Relaxed structures: TiN

In TiN, a fraction x of the Ti atoms was replaced by Hf. Every composition used one cell of 8 atoms with 4 of these sites, and the atoms and the lattice relaxed.

HfTi3N4 (Pm-3m), relaxed in LDA:
{"group": "Pm-3m", "cell": {"a": 4.264}, "sites": [["Hf", "1a", 0, 0, 0], ["N", "1b", 0.5, 0.5, 0.5], ["N", "3d", 0, 0, 0.5], ["Ti", "3c", 0, 0.5, 0.5]]}

Hf3TiN4 (Pm-3m), relaxed in LDA:
{"group": "Pm-3m", "cell": {"a": 4.41}, "sites": [["Hf", "3d", 0, 0, 0.5], ["N", "1a", 0, 0, 0], ["N", "3c", 0, 0.5, 0.5], ["Ti", "1b", 0.5, 0.5, 0.5]]}
